Relaxed structures: Hf3S5Se

In Hf3S5Se, every Hf atom was replaced by Ti, Ge or Zr. Each began in the structure of Hf3S5Se, and the atoms and the lattice relaxed within its symmetry.

Hf3S5Se (Cm), relaxed in r2SCAN+D3(BJ):
{"group": "Cm", "cell": {"a": 13.478, "b": 3.649, "c": 8.688, "beta": 105.38}, "sites": [["Hf", "2a", 0.1658, 0.5, 0.3376], ["Hf", "2a", 0.3326, 0, 0.6667], ["Hf", "2a", 0.4976, 0.5, 0.9998], ["S", "2a", 0.0299, 0, 0.3017], ["S", "2a", 0.1966, 0.5, 0.6375], ["S", "2a", 0.3014, 0, 0.3666], ["S", "2a", 0.3641, 0, 0.9695], ["S", "2a", 0.4671, 0.5, 0.6971], ["Se", "2a", 0.1447, 0.5, 0.0235]]}

Hf3S5Se (Cm), relaxed in rVV10:
{"group": "Cm", "cell": {"a": 13.47, "b": 3.688, "c": 8.719, "beta": 104.61}, "sites": [["Hf", "2a", 0.1654, 0.5, 0.3381], ["Hf", "2a", 0.3329, 0, 0.6661], ["Hf", "2a", 0.4972, 0.5, 0.0003], ["S", "2a", 0.0283, 0, 0.3034], ["S", "2a", 0.1955, 0.5, 0.6392], ["S", "2a", 0.3025, 0, 0.3649], ["S", "2a", 0.3627, 0, 0.9706], ["S", "2a", 0.4688, 0.5, 0.6957], ["Se", "2a", 0.1467, 0.5, 0.0218]]}

Hf3S5Se (Cm), relaxed in HSE06+D3(BJ):
{"group": "Cm", "cell": {"a": 13.09, "b": 3.616, "c": 8.503, "beta": 104.02}, "sites": [["Hf", "2a", 0.1654, 0.5, 0.3377], ["Hf", "2a", 0.3332, 0, 0.6661], ["Hf", "2a", 0.4974, 0.5, 0.0003], ["S", "2a", 0.0262, 0, 0.3056], ["S", "2a", 0.1939, 0.5, 0.6411], ["S", "2a", 0.3045, 0, 0.3625], ["S", "2a", 0.3605, 0, 0.9723], ["S", "2a", 0.4711, 0.5, 0.6941], ["Se", "2a", 0.1478, 0.5, 0.0204]]}

Ti3S5Se (Cm), relaxed in rVV10:
{"group": "Cm", "cell": {"a": 13.081, "b": 3.458, "c": 8.353, "beta": 106.75}, "sites": [["S", "2a", 0.0285, 0, 0.3029], ["S", "2a", 0.1957, 0.5, 0.6395], ["S", "2a", 0.3025, 0, 0.3643], ["S", "2a", 0.3631, 0, 0.97], ["S", "2a", 0.4686, 0.5, 0.695], ["Se", "2a", 0.147, 0.5, 0.0225], ["Ti", "2a", 0.1653, 0.5, 0.3413], ["Ti", "2a", 0.3334, 0, 0.6643], ["Ti", "2a", 0.4958, 0.5, 0.0002]]}

Ti3S5Se (Cm), relaxed in HSE06+D3(BJ):
{"group": "Cm", "cell": {"a": 12.578, "b": 3.375, "c": 8.076, "beta": 105.97}, "sites": [["S", "2a", 0.0263, 0, 0.3056], ["S", "2a", 0.1932, 0.5, 0.6414], ["S", "2a", 0.3052, 0, 0.3624], ["S", "2a", 0.3606, 0, 0.9726], ["S", "2a", 0.471, 0.5, 0.6929], ["Se", "2a", 0.1484, 0.5, 0.0205], ["Ti", "2a", 0.1657, 0.5, 0.3392], ["Ti", "2a", 0.3329, 0, 0.6656], ["Ti", "2a", 0.4968, 0.5, 0.9999]]}

Ge3S5Se (Cm), relaxed in rVV10:
{"group": "Cm", "cell": {"a": 13.225, "b": 3.525, "c": 8.448, "beta": 106.38}, "sites": [["Ge", "2a", 0.1669, 0.5, 0.3372], ["Ge", "2a", 0.3318, 0, 0.6665], ["Ge", "2a", 0.4985, 0.5, 0.9986], ["S", "2a", 0.0308, 0, 0.3027], ["S", "2a", 0.1956, 0.5, 0.6362], ["S", "2a", 0.3029, 0, 0.3699], ["S", "2a", 0.3644, 0, 0.9709], ["S", "2a", 0.4654, 0.5, 0.6962], ["Se", "2a", 0.1438, 0.5, 0.0219]]}

Ge3S5Se (Cm), relaxed in HSE06+D3(BJ):
{"group": "Cm", "cell": {"a": 12.92, "b": 3.406, "c": 8.229, "beta": 107.15}, "sites": [["Ge", "2a", 0.1668, 0.5, 0.3366], ["Ge", "2a", 0.3319, 0, 0.6671], ["Ge", "2a", 0.4986, 0.5, 0.9988], ["S", "2a", 0.0316, 0, 0.3013], ["S", "2a", 0.1968, 0.5, 0.6354], ["S", "2a", 0.3018, 0, 0.3702], ["S", "2a", 0.3651, 0, 0.9694], ["S", "2a", 0.465, 0.5, 0.6975], ["Se", "2a", 0.1424, 0.5, 0.0237]]}

Zr3S5Se (Cm), relaxed in r2SCAN+D3(BJ):
{"group": "Cm", "cell": {"a": 13.446, "b": 3.69, "c": 8.711, "beta": 104.44}, "sites": [["S", "2a", 0.0289, 0, 0.3029], ["S", "2a", 0.1965, 0.5, 0.6387], ["S", "2a", 0.3019, 0, 0.365], ["S", "2a", 0.3631, 0, 0.9698], ["S", "2a", 0.4685, 0.5, 0.6964], ["Se", "2a", 0.1454, 0.5, 0.0229], ["Zr", "2a", 0.1654, 0.5, 0.338], ["Zr", "2a", 0.3332, 0, 0.666], ["Zr", "2a", 0.4972, 0.5, 0.0003]]}

Zr3S5Se (Cm), relaxed in rVV10:
{"group": "Cm", "cell": {"a": 13.462, "b": 3.722, "c": 8.744, "beta": 103.91}, "sites": [["S", "2a", 0.0275, 0, 0.3043], ["S", "2a", 0.1956, 0.5, 0.6401], ["S", "2a", 0.3028, 0, 0.3634], ["S", "2a", 0.3618, 0, 0.9708], ["S", "2a", 0.4699, 0.5, 0.6952], ["Se", "2a", 0.1471, 0.5, 0.0214], ["Zr", "2a", 0.1651, 0.5, 0.3386], ["Zr", "2a", 0.3336, 0, 0.6654], ["Zr", "2a", 0.4967, 0.5, 0.0008]]}

Zr3S5Se (Cm), relaxed in HSE06+D3(BJ):
{"group": "Cm", "cell": {"a": 13.039, "b": 3.639, "c": 8.502, "beta": 103.27}, "sites": [["S", "2a", 0.0252, 0, 0.3067], ["S", "2a", 0.1939, 0.5, 0.6422], ["S", "2a", 0.3048, 0, 0.3609], ["S", "2a", 0.3595, 0, 0.9724], ["S", "2a", 0.4725, 0.5, 0.6935], ["Se", "2a", 0.1484, 0.5, 0.0199], ["Zr", "2a", 0.165, 0.5, 0.3382], ["Zr", "2a", 0.3339, 0, 0.6653], ["Zr", "2a", 0.4969, 0.5, 0.0008]]}

Ti3S5Se (Cm), held on the lattice of Hf3S5Se, relaxed in r2SCAN+D3(BJ):
{"group": "Cm", "cell": {"a": 13.477, "b": 3.651, "c": 8.689, "beta": 105.39}, "sites": [["S", "2a", 0.0368, 0, 0.2954], ["S", "2a", 0.2032, 0.5, 0.6312], ["S", "2a", 0.295, 0, 0.3725], ["S", "2a", 0.3713, 0, 0.9613], ["S", "2a", 0.4602, 0.5, 0.7018], ["Se", "2a", 0.1386, 0.5, 0.0313], ["Ti", "2a", 0.165, 0.5, 0.3436], ["Ti", "2a", 0.3342, 0, 0.6616], ["Ti", "2a", 0.4959, 0.5, 0.0013]]}

Ti3S5Se (Cm), held on the lattice of Hf3S5Se, relaxed in rVV10:
{"group": "Cm", "cell": {"a": 13.467, "b": 3.69, "c": 8.72, "beta": 104.62}, "sites": [["S", "2a", 0.0342, 0, 0.2966], ["S", "2a", 0.201, 0.5, 0.6315], ["S", "2a", 0.2945, 0, 0.3681], ["S", "2a", 0.3696, 0, 0.9594], ["S", "2a", 0.4602, 0.5, 0.6958], ["Se", "2a", 0.139, 0.5, 0.0266], ["Ti", "2a", 0.1669, 0.5, 0.35], ["Ti", "2a", 0.3379, 0, 0.6624], ["Ti", "2a", 0.4968, 0.5, 0.0096]]}

Ti3S5Se (Cm), held on the lattice of Hf3S5Se, relaxed in HSE06+D3(BJ):
{"group": "Cm", "cell": {"a": 13.087, "b": 3.617, "c": 8.505, "beta": 104.03}, "sites": [["S", "2a", 0.0342, 0, 0.2977], ["S", "2a", 0.2009, 0.5, 0.6343], ["S", "2a", 0.2974, 0, 0.3704], ["S", "2a", 0.3686, 0, 0.9641], ["S", "2a", 0.463, 0.5, 0.6998], ["Se", "2a", 0.1412, 0.5, 0.0285], ["Ti", "2a", 0.1651, 0.5, 0.342], ["Ti", "2a", 0.3335, 0, 0.6633], ["Ti", "2a", 0.4961, 0.5, 0.9999]]}
